Crystal record: In8TeSSe6 (R3m)

The starting structure is that of InSe (R3m), with 1/8 of the Se replaced by Te and 1/8 of the Se replaced by S in one ordered arrangement.

How was it computed?
The geometry is from PBE+D3(BJ) (our DFT code, 420 eV cutoff) under symmetry constraints. Single-point runs followed with the hybrid HSE06@PBE (GPAW). Values from the machine-learned potential PET-OMat-S+D3(BJ) follow a separate relaxation.

Computing times, on virtual CPUs of a shared Intel Xeon (Granite Rapids) server
Method | k-points | One run
PBE+D3(BJ) (our DFT code) | 4×4×4 | 2.3 min on 2 CPUs
r2SCAN+D3(BJ) (VASP) | 4×4×4 | not given
HSE06@PBE (GPAW) | 2×2×2 | not given
PET-OMat-S+D3(BJ) | n/a | under 1 s on 1 CPU
One run is the wall time to compute the 16-atom cell from scratch, at fixed geometry with those k-points, plus any analysis of its bands, orbitals and charges, which differs between methods.

Spin-orbit coupling is left out of the properties listed below, though the crystal holds Te. The formation energy's elemental references include the S8 molecule.

Where are the atoms?
The crystal is trigonal (R3m). Its primitive cell in fractional coordinates:
a, b, c = 9.594, 9.594, 9.594 Å; α, β, γ = 49.94°, 49.94°, 49.94°
S 0.6761 0.6761 0.6761
Se 0.8854 0.382 0.382
Se 0.6661 0.172 0.172
Se 0.382 0.382 0.8854
Se 0.172 0.172 0.6661
Se 0.382 0.8854 0.382
Se 0.172 0.6661 0.172
In 0.3891 0.8851 0.8851
In 0.4924 0.0003 0.0003
In 0.8851 0.8851 0.3891
In 0.0003 0.0003 0.4924
In 0.8851 0.3891 0.8851
In 0.0003 0.4924 0.0003
In 0.3896 0.3896 0.3896
In 0.5006 0.5006 0.5006
Te 0.8912 0.8912 0.8912

What does the calculation predict?
Method | Band gap (eV) | Formation energy (eV/atom) | Volume per atom (Å³) | Bulk modulus (GPa)
PBE+D3(BJ) | 0.34 | −0.459 | 29.74 | 26
HSE06@PBE | 0.90 | n/a | n/a | n/a
PET-OMat-S+D3(BJ) | n/a | −0.471 | 29.73 | 27

In PBE+D3(BJ) the gap is direct; the valence edge is mainly Se p and In p.

What is known of its stability?
At 0 K, PBE+D3(BJ) finds no imaginary vibration at the zone centre.